Relaxed structures: VCo7

One point defect at a time was put into VCo7: Co vacancy (site 1 of 3); V-on-Co antisite (site 2 of 3). The perfect cell has 24 atoms. Its lattice was held, and the atoms relaxed.

A neutral Co vacancy (site 1 of 3) in VCo7 (P-6m2), 24-atom cell, spin-polarized, relaxed in r2SCAN (doubtful):
{"group": "R32", "cell": {"a": 8.649, "c": 12.052}, "sites": [["Co", "6c", 0, 0, 0.3367], ["Co", "9d", 0, 0.4944, 0], ["Co", "9e", 0, 0.1665, 0.5], ["Co", "18f", 0.0006, 0.4968, 0.6641], ["Co", "18f", 0.0009, 0.1638, 0.1627], ["V", "9e", 0, 0.6678, 0.5]]}

A neutral Co vacancy (site 1 of 3) in VCo7 (P-6m2), 24-atom cell, spin-polarized, relaxed in PBEsol (doubtful):
{"group": "R32", "cell": {"a": 8.556, "c": 11.869}, "sites": [["Co", "6c", 0, 0, 0.1661], ["Co", "9d", 0, 0.1651, 0], ["Co", "9e", 0, 0.4959, 0.5], ["Co", "18f", 0.0003, 0.4975, 0.1651], ["Co", "18f", 0.0013, 0.1635, 0.6641], ["V", "9d", 0, 0.6666, 0]]}

A neutral V-on-Co antisite (site 2 of 3) in VCo7 (P-6m2), 24-atom cell, spin-polarized, relaxed in r2SCAN (doubtful):
24
Lattice="4.9935 0 4.0174 -2.4968 4.3245 4.0174 -2.4968 -4.3245 4.0174" pbc="T T T"
V -1.25 -2.161 4.017
Co -2.49 0.013 4.014
Co 2.497 0.001 4.01
V 0.034 0.072 4.04
Co -1.249 2.162 4.025
Co -1.226 -3.605 6.026
Co 1.22 -3.572 6.016
Co 0.01 -1.45 6.033
Co 2.48 -1.425 5.999
Co -3.732 0.716 6.019
Co -1.29 0.73 6.036
Co 1.283 0.744 6.039
Co 3.737 0.725 6.026
Co 2.494 2.841 6.013
Co -2.484 2.865 6.026
Co 0.011 2.876 6.026
Co -2.52 -1.435 6.053
Co -1.241 -2.156 8.007
Co 1.241 -2.175 8.038
Co -2.496 -0.031 8.046
V -0.002 0.001 8.035
Co -1.221 2.177 8.023
V 2.452 4.259 8.012
Co 1.247 2.153 8.063

A neutral V-on-Co antisite (site 2 of 3) in VCo7 (P-6m2), 24-atom cell, spin-polarized, relaxed in PBEsol (doubtful):
24
Lattice="4.9396 0 3.9564 -2.4698 4.2779 3.9564 -2.4698 -4.2779 3.9564" pbc="T T T"
V -1.239 -2.137 3.956
Co -2.448 0.002 3.957
Co 2.471 -0.008 3.952
V 0.033 0.074 3.974
Co -1.227 2.142 3.961
Co -1.22 -3.559 5.915
Co 1.204 -3.544 5.925
Co -2.486 -1.421 5.943
Co 0.005 -1.435 5.929
Co 2.458 -1.414 5.926
Co -3.694 0.713 5.94
Co -1.268 0.73 5.944
Co 1.263 0.731 5.95
Co 3.689 0.722 5.935
Co 0.004 2.85 5.935
Co 2.468 2.818 5.92
Co -2.468 2.836 5.955
Co 1.245 -2.159 7.913
Co -1.24 -2.135 7.897
Co -2.464 -0.031 7.917
V -0.001 0 7.913
Co -1.206 2.15 7.909
Co 1.229 2.141 7.929
V 2.422 4.213 7.896
